Relaxed structures: ZrCuSn

In ZrCuSn, one Sn atom in 12 was replaced by As or Pb. All runs used one cell of 36 atoms, in which the atoms and the lattice relaxed.

ZrCuSn (P-6m2), relaxed in PBEsol:
{"group": "P-6m2", "cell": {"a": 4.392, "c": 6.589}, "sites": [["Cu", "2i", "2/3", "1/3", 0.1995], ["Sn", "2h", "1/3", "2/3", 0.2577], ["Zr", "1a", 0, 0, 0], ["Zr", "1b", 0, 0, 0.5]]}

ZrCuSn (P-6m2), relaxed in r2SCAN+SOC:
{"group": "P-6m2", "cell": {"a": 4.418, "c": 6.671}, "sites": [["Cu", "2i", "2/3", "1/3", 0.1975], ["Sn", "2h", "1/3", "2/3", 0.2584], ["Zr", "1a", 0, 0, 0], ["Zr", "1b", 0, 0, 0.5]]}

ZrCuSn (P-6m2), relaxed in HSE06:
{"group": "P-6m2", "cell": {"a": 4.438, "c": 6.606}, "sites": [["Cu", "2i", "2/3", "1/3", 0.2039], ["Sn", "2h", "1/3", "2/3", 0.2575], ["Zr", "1a", 0, 0, 0], ["Zr", "1b", 0, 0, 0.5]]}

As substituting for Sn in ZrCuSn (P-6m2), 1 in 12, relaxed in r2SCAN:
{"group": "P31m", "cell": {"a": 7.579, "c": 13.517}, "sites": [["As", "1a", 0, 0, 0.8826], ["Cu", "3c", 0, 0.6652, 0.5966], ["Cu", "3c", 0, 0.6675, 0.0986], ["Cu", "3c", 0, 0.6677, 0.4008], ["Cu", "3c", 0, 0.6722, 0.9039], ["Sn", "1a", 0, 0, 0.1368], ["Sn", "1a", 0, 0, 0.367], ["Sn", "1a", 0, 0, 0.6126], ["Sn", "2b", "1/3", "2/3", 0.1268], ["Sn", "2b", "1/3", "2/3", 0.3707], ["Sn", "2b", "1/3", "2/3", 0.638], ["Sn", "2b", "1/3", "2/3", 0.864], ["Zr", "3c", 0, 0.2899, 0.7532], ["Zr", "3c", 0, 0.3287, 0.9984], ["Zr", "3c", 0, 0.3381, 0.4996], ["Zr", "3c", 0, 0.3409, 0.2494]]}

As substituting for Sn in ZrCuSn (P-6m2), 1 in 12, relaxed in PBEsol:
{"group": "P31m", "cell": {"a": 7.535, "c": 13.328}, "sites": [["As", "1a", 0, 0, 0.8818], ["Cu", "3c", 0, 0.6652, 0.5982], ["Cu", "3c", 0, 0.667, 0.099], ["Cu", "3c", 0, 0.6674, 0.4], ["Cu", "3c", 0, 0.6723, 0.9018], ["Sn", "1a", 0, 0, 0.1356], ["Sn", "1a", 0, 0, 0.368], ["Sn", "1a", 0, 0, 0.614], ["Sn", "2b", "1/3", "2/3", 0.127], ["Sn", "2b", "1/3", "2/3", 0.3709], ["Sn", "2b", "1/3", "2/3", 0.6368], ["Sn", "2b", "1/3", "2/3", 0.8657], ["Zr", "3c", 0, 0.2947, 0.7532], ["Zr", "3c", 0, 0.3279, 0.9985], ["Zr", "3c", 0, 0.3374, 0.4997], ["Zr", "3c", 0, 0.3392, 0.2495]]}

As substituting for Sn in ZrCuSn (P-6m2), 1 in 12, relaxed in r2SCAN+SOC:
{"group": "P31m", "cell": {"a": 7.575, "c": 13.528}, "sites": [["As", "1a", 0, 0, 0.1174], ["Cu", "3c", 0, 0.3279, 0.0961], ["Cu", "3c", 0, 0.3323, 0.5991], ["Cu", "3c", 0, 0.3325, 0.9016], ["Cu", "3c", 0, 0.3349, 0.4034], ["Sn", "1a", 0, 0, 0.3873], ["Sn", "1a", 0, 0, 0.633], ["Sn", "1a", 0, 0, 0.8631], ["Sn", "2b", "1/3", "2/3", 0.1361], ["Sn", "2b", "1/3", "2/3", 0.3619], ["Sn", "2b", "1/3", "2/3", 0.6292], ["Sn", "2b", "1/3", "2/3", 0.8733], ["Zr", "3c", 0, 0.6589, 0.7506], ["Zr", "3c", 0, 0.6619, 0.5003], ["Zr", "3c", 0, 0.6712, 0.0017], ["Zr", "3c", 0, 0.7099, 0.2467]]}

As substituting for Sn in ZrCuSn (P-6m2), 1 in 12, relaxed in HSE06:
{"group": "P31m", "cell": {"a": 7.61, "c": 13.388}, "sites": [["As", "1a", 0, 0, 0.8816], ["Cu", "3c", 0, 0.6652, 0.5994], ["Cu", "3c", 0, 0.667, 0.1022], ["Cu", "3c", 0, 0.6674, 0.3972], ["Cu", "3c", 0, 0.6715, 0.9014], ["Sn", "1a", 0, 0, 0.1368], ["Sn", "1a", 0, 0, 0.3677], ["Sn", "1a", 0, 0, 0.6125], ["Sn", "2b", "1/3", "2/3", 0.1272], ["Sn", "2b", "1/3", "2/3", 0.3705], ["Sn", "2b", "1/3", "2/3", 0.6366], ["Sn", "2b", "1/3", "2/3", 0.8653], ["Zr", "3c", 0, 0.2922, 0.7529], ["Zr", "3c", 0, 0.3271, 0.999], ["Zr", "3c", 0, 0.3377, 0.4989], ["Zr", "3c", 0, 0.3393, 0.2497]]}

Pb substituting for Sn in ZrCuSn (P-6m2), 1 in 12, relaxed in r2SCAN:
{"group": "P31m", "cell": {"a": 7.667, "c": 13.359}, "sites": [["Cu", "3c", 0, 0.333, 0.9005], ["Cu", "3c", 0, 0.3333, 0.4017], ["Cu", "3c", 0, 0.3333, 0.5991], ["Cu", "3c", 0, 0.338, 0.096], ["Pb", "1a", 0, 0, 0.1323], ["Sn", "1a", 0, 0, 0.3714], ["Sn", "1a", 0, 0, 0.6299], ["Sn", "1a", 0, 0, 0.8697], ["Sn", "2b", "1/3", "2/3", 0.1291], ["Sn", "2b", "1/3", "2/3", 0.3727], ["Sn", "2b", "1/3", "2/3", 0.629], ["Sn", "2b", "1/3", "2/3", 0.8705], ["Zr", "3c", 0, 0.661, 0.2513], ["Zr", "3c", 0, 0.6656, 0.7498], ["Zr", "3c", 0, 0.6664, 0.999], ["Zr", "3c", 0, 0.6672, 0.5006]]}

Pb substituting for Sn in ZrCuSn (P-6m2), 1 in 12, relaxed in PBEsol:
{"group": "P31m", "cell": {"a": 7.617, "c": 13.198}, "sites": [["Cu", "3c", 0, 0.3331, 0.8996], ["Cu", "3c", 0, 0.3332, 0.4007], ["Cu", "3c", 0, 0.3333, 0.6001], ["Cu", "3c", 0, 0.3378, 0.0971], ["Pb", "1a", 0, 0, 0.1316], ["Sn", "1a", 0, 0, 0.372], ["Sn", "1a", 0, 0, 0.6294], ["Sn", "1a", 0, 0, 0.8702], ["Sn", "2b", "1/3", "2/3", 0.1289], ["Sn", "2b", "1/3", "2/3", 0.3728], ["Sn", "2b", "1/3", "2/3", 0.6288], ["Sn", "2b", "1/3", "2/3", 0.8707], ["Zr", "3c", 0, 0.6617, 0.2512], ["Zr", "3c", 0, 0.666, 0.7498], ["Zr", "3c", 0, 0.6661, 0.999], ["Zr", "3c", 0, 0.6669, 0.5006]]}

Pb substituting for Sn in ZrCuSn (P-6m2), 1 in 12, relaxed in r2SCAN+SOC:
{"group": "P31m", "cell": {"a": 7.661, "c": 13.368}, "sites": [["Cu", "3c", 0, 0.333, 0.9007], ["Cu", "3c", 0, 0.3332, 0.4017], ["Cu", "3c", 0, 0.3333, 0.599], ["Cu", "3c", 0, 0.3378, 0.096], ["Pb", "1a", 0, 0, 0.1324], ["Sn", "1a", 0, 0, 0.3717], ["Sn", "1a", 0, 0, 0.6299], ["Sn", "1a", 0, 0, 0.8695], ["Sn", "2b", "1/3", "2/3", 0.1292], ["Sn", "2b", "1/3", "2/3", 0.3725], ["Sn", "2b", "1/3", "2/3", 0.6291], ["Sn", "2b", "1/3", "2/3", 0.8705], ["Zr", "3c", 0, 0.6615, 0.2513], ["Zr", "3c", 0, 0.6655, 0.7498], ["Zr", "3c", 0, 0.6665, 0.999], ["Zr", "3c", 0, 0.667, 0.5006]]}

Pb substituting for Sn in ZrCuSn (P-6m2), 1 in 12, relaxed in HSE06:
{"group": "P31m", "cell": {"a": 7.698, "c": 13.232}, "sites": [["Cu", "3c", 0, 0.6623, 0.9004], ["Cu", "3c", 0, 0.6667, 0.3976], ["Cu", "3c", 0, 0.6667, 0.6016], ["Cu", "3c", 0, 0.6669, 0.1025], ["Pb", "1a", 0, 0, 0.8687], ["Sn", "1a", 0, 0, 0.1299], ["Sn", "1a", 0, 0, 0.3706], ["Sn", "1a", 0, 0, 0.6279], ["Sn", "2b", "1/3", "2/3", 0.1291], ["Sn", "2b", "1/3", "2/3", 0.3714], ["Sn", "2b", "1/3", "2/3", 0.6273], ["Sn", "2b", "1/3", "2/3", 0.8712], ["Zr", "3c", 0, 0.3329, 0.4996], ["Zr", "3c", 0, 0.3337, 0.001], ["Zr", "3c", 0, 0.3344, 0.2501], ["Zr", "3c", 0, 0.3379, 0.7489]]}
